Trigonal Sn4Bi2P from first principles

The starting structure is a calculated one from the Open Quantum Materials Database.

How was it computed?
We optimised the atoms and lattice with plane-wave r2SCAN in our DFT code, keeping the symmetry. For comparison we relaxed it with PBEsol (our DFT code) and the machine-learned potential MACE-MPA-0.

Computing times, on virtual CPUs of a shared AMD EPYC server
Method | k-points | One run
r2SCAN (our DFT code) | 9×9×9 | 88 s on 1 CPU
r2SCAN (VASP) | 9×9×9 | not given
PBEsol (our DFT code) | 9×9×9 | 58 s on 1 CPU
TM (VASP) | 9×9×9 | not given
r2SCAN+rVV10 (VASP) | 9×9×9 | not given
HSE06 (our DFT code) | 9×9×9 | 39 s on 16 CPUs
MACE-MPA-0 | n/a | under 1 s on 1 CPU
One run is the wall time to compute the 7-atom cell from scratch, at fixed geometry with those k-points, plus any analysis of its bands, orbitals and charges, which differs between methods.

The formation energy's elemental references include orthorhombic P. The density of states is a broadened average over interpolated bands, and can be 20% or more from the value at the Fermi level itself.

Where are the atoms?
data_Sn4Bi2P
_symmetry_space_group_name_H-M 'R-3m'
_symmetry_Int_Tables_number 166
_cell_length_a 4.303
_cell_length_b 4.303
_cell_length_c 37.707
_cell_angle_alpha 90
_cell_angle_beta 90
_cell_angle_gamma 120
loop_
_atom_site_label
_atom_site_fract_x
_atom_site_fract_y
_atom_site_fract_z
P1 0 0 0
Sn1 0 0 0.1395
Sn2 0 0 0.2962
Bi1 0 0 0.4282

What does the calculation predict?
Property | r2SCAN | PBEsol | MACE-MPA-0
Formation energy (eV/atom) | 0.105 | 0.017 | 0.061
Volume per atom (Å³) | 28.79 | 27.83 | 29.33
Bulk modulus (GPa) | n/a | 49 | 35
Density of states at E_F (states/eV per atom) | 0.43 | 0.45 | n/a
Shear modulus (GPa) | n/a | 21 | 12
Debye temperature from elasticity (K) | n/a | 181 | 135
Highest phonon at Γ (cm⁻¹) | n/a | 186 | 154

It has no band gap in r2SCAN, and the states at the Fermi level are mainly Bi p and Sn p. It has none in HSE06 either.

What is known of its stability?
At 0 K, PBEsol finds no imaginary vibration at the zone centre. In r2SCAN it is unstable against its elements.